Ru3O (P-31c)

Ru3O was built from Mo3O (P-31c; itself made from Ti3O by substitution) by replacing Mo by Ru.

How was it computed?
We optimised the atoms and lattice with plane-wave PBEsol in Quantum ESPRESSO, keeping the symmetry. For comparison we relaxed it with the machine-learned potential PET-OMAD-S.

Computing times, on virtual CPUs of a shared server
Method | k-points | One run
PBEsol (Quantum ESPRESSO) | 7×7×3 | 2.1 min on 8 CPUs
revTPSS (VASP) | 7×7×3 | not given
PET-OMAD-S | n/a | under 1 s on 1 CPU
One run is the wall time to compute the 16-atom cell from scratch, at fixed geometry with those k-points, plus any analysis of its bands, orbitals and charges, which differs between methods.

A machine-learned potential finds that this structure, once disturbed, distorts and gains at least 88 meV per atom. The density of states is a broadened average over interpolated bands, and can be 20% or more from the value at the Fermi level itself.

Where are the atoms?
data_Ru3O
_symmetry_space_group_name_H-M 'P-31c'
_symmetry_Int_Tables_number 163
_cell_length_a 4.63
_cell_length_b 4.63
_cell_length_c 10.434
_cell_angle_alpha 90
_cell_angle_beta 90
_cell_angle_gamma 120
loop_
_atom_site_label
_atom_site_fract_x
_atom_site_fract_y
_atom_site_fract_z
O1 0.6667 0.3333 0.25
O2 0 0 0.25
Ru1 0.0003 0.335 0.0962

What does the calculation predict?
Property | Method and value
Formation energy (eV/atom) | PBEsol gives 0.032
Volume per atom (Å³) | PBEsol gives 12.11, PET-OMAD-S gives 12.10
Bulk modulus (GPa) | PET-OMAD-S gives 272
Density of states within 0.4 eV of E_F (states/eV per atom) | PBEsol gives 0.78

It has no band gap in PBEsol, and the states at the Fermi level are mainly Ru d.

What is known of its stability?
At 0 K, PET-OMAD-S finds no imaginary vibration in a supercell of 64 atoms. In PBEsol it is unstable against its elements.